Relaxed structures: BaZrO3

Biaxial strain was applied to BaZrO3 in the (001) plane. Positive strain is tensile. The atoms and the rest of the lattice relaxed, so that the only stress is the imposed one.

BaZrO3 (Pm-3m), +1.5% biaxial strain in the (001) plane, relaxed in PBE (VASP):
{"group": "P4/mmm", "cell": {"a": 4.3, "c": 4.203}, "sites": [["Ba", "1a", 0, 0, 0], ["O", "1c", 0.5, 0.5, 0], ["O", "2e", 0, 0.5, 0.5], ["Zr", "1d", 0.5, 0.5, 0.5]]}

BaZrO3 (Pm-3m), +3% biaxial strain in the (001) plane, relaxed in PBE (VASP):
{"group": "P4/mmm", "cell": {"a": 4.363, "c": 4.173}, "sites": [["Ba", "1a", 0, 0, 0], ["O", "1c", 0.5, 0.5, 0], ["O", "2e", 0, 0.5, 0.5], ["Zr", "1d", 0.5, 0.5, 0.5]]}

BaZrO3 (Pm-3m), +4.5% biaxial strain in the (001) plane, relaxed in PBE (VASP):
{"group": "P4/mmm", "cell": {"a": 4.427, "c": 4.146}, "sites": [["Ba", "1a", 0, 0, 0], ["O", "1c", 0.5, 0.5, 0], ["O", "2e", 0, 0.5, 0.5], ["Zr", "1d", 0.5, 0.5, 0.5]]}

BaZrO3 (Pm-3m), +4.5% biaxial strain in the (001) plane, other dimensions held, relaxed in PBE (VASP):
{"group": "P4/mmm", "cell": {"a": 4.427, "c": 4.236}, "sites": [["Ba", "1a", 0, 0, 0], ["O", "1c", 0.5, 0.5, 0], ["O", "2e", 0, 0.5, 0.5], ["Zr", "1d", 0.5, 0.5, 0.5]]}
